Relaxed structures: Pb4S3Se

One point defect at a time was put into Pb4S3Se: S-on-Se antisite; Pb interstitial. The perfect cell has 32 atoms. Its lattice was held, and the atoms relaxed.

Pb4S3Se (Fmm2), relaxed in PBEsol:
{"group": "Fmm2", "cell": {"a": 8.444, "b": 11.874, "c": 8.445}, "sites": [["Pb", "8c", 0, 0.2445, 0.1269], ["Pb", "8d", 0.2493, 0, 0.8758], ["S", "4a", 0, 0, 0.1237], ["S", "8b", 0.25, 0.25, 0.3735], ["Se", "4a", 0, 0, 0.6238]]}

A neutral S-on-Se antisite in Pb4S3Se (Fmm2), 32-atom cell, relaxed in PBEsol:
{"group": "Imm2", "cell": {"a": 11.874, "b": 16.888, "c": 8.445}, "sites": [["Pb", "4c", 0.2448, 0, 0.6257], ["Pb", "4c", 0.2482, 0.5, 0.6256], ["Pb", "4d", 0, 0.1226, 0.3707], ["Pb", "4d", 0, 0.1228, 0.88], ["Pb", "4d", 0, 0.3745, 0.8739], ["Pb", "4d", 0, 0.3747, 0.3768], ["Pb", "8e", 0.2451, 0.2505, 0.1257], ["S", "2a", 0, 0, 0.1246], ["S", "2a", 0, 0, 0.6245], ["S", "2b", 0, 0.5, 0.6245], ["S", "4d", 0, 0.2497, 0.1245], ["S", "8e", 0.25, 0.1249, 0.8751], ["S", "8e", 0.25, 0.1249, 0.3738], ["Se", "2b", 0, 0.5, 0.1246], ["Se", "4d", 0, 0.2474, 0.6246]]}

A neutral Pb interstitial in Pb4S3Se (Fmm2), 32-atom cell, relaxed in PBEsol:
33
Lattice="0 0 -8.4448 -8.444 5.9369 -4.2224 8.444 5.9369 4.2224" pbc="T T T"
Pb -6.163 6.124 -11.437
S -4.137 6.005 -9.56
Pb -4.07 3.087 -9.463
Pb 0 9.898 -7.93
Pb -6.296 6.023 -7.377
S -2.047 2.902 -7.306
S 2.047 2.902 -7.306
Pb -2.138 5.93 -7.322
Pb 2.138 5.93 -7.322
S -2.411 8.701 -7.249
S 0 5.9 -5.371
Pb -4.177 2.985 -5.2
Pb 0 2.976 -5.216
Pb 4.177 2.985 -5.2
Se -4.228 5.99 -5.173
Se 4.228 5.99 -5.173
Se 0 11.86 -5.167
Pb 0 8.665 -5.023
Pb -2.079 5.917 -3.167
Pb 2.079 5.917 -3.167
S -2.468 9.156 -3.184
S 2.468 9.156 -3.184
S -2.02 3.127 -3.143
S 2.02 3.127 -3.143
Pb 6.163 6.124 -2.992
Pb 0 8.45 -2.034
S 0 0.109 -1.329
S 4.137 6.005 -1.115
Pb 0 2.88 -1.023
Pb 4.07 3.087 -1.019
Se 0 5.864 -0.899
Pb 6.296 6.023 1.068
S 2.411 8.701 1.195
